Relaxed structures: GaN

Biaxial strain was applied to GaN in the (11-20) plane. Positive strain is tensile. The atoms and the rest of the lattice relaxed, so that the only stress is the imposed one.

GaN (P63mc), -3% biaxial strain in the (11-20) plane, relaxed in PBE (Quantum ESPRESSO):
{"group": "Cmc2_1", "cell": {"a": 3.285, "b": 5.406, "c": 5.084}, "sites": [["Ga", "4a", 0, 0.332, 0.0032], ["N", "4a", 0, 0.3275, 0.6218]]}

GaN (P63mc), -1.5% biaxial strain in the (11-20) plane, relaxed in PBE (Quantum ESPRESSO):
{"group": "Cmc2_1", "cell": {"a": 3.249, "b": 5.489, "c": 5.163}, "sites": [["Ga", "4a", 0, 0.3327, 0.0019], ["N", "4a", 0, 0.3307, 0.6231]]}

GaN (P63mc), +1.5% biaxial strain in the (11-20) plane, relaxed in PBE (Quantum ESPRESSO):
{"group": "Cmc2_1", "cell": {"a": 3.19, "b": 5.656, "c": 5.32}, "sites": [["Ga", "4a", 0, 0.3339, 0.5001], ["N", "4a", 0, 0.3354, 0.1249]]}

GaN (P63mc), +3% biaxial strain in the (11-20) plane, relaxed in PBE (Quantum ESPRESSO):
{"group": "Cmc2_1", "cell": {"a": 3.167, "b": 5.74, "c": 5.399}, "sites": [["Ga", "4a", 0, 0.3343, 0.4996], ["N", "4a", 0, 0.3371, 0.1254]]}

GaN (P63mc), +3% biaxial strain in the (11-20) plane, other dimensions held, relaxed in PBE (Quantum ESPRESSO):
{"group": "Cmc2_1", "cell": {"a": 3.217, "b": 5.74, "c": 5.399}, "sites": [["Ga", "4a", 0, 0.3338, 0.5001], ["N", "4a", 0, 0.3358, 0.1249]]}
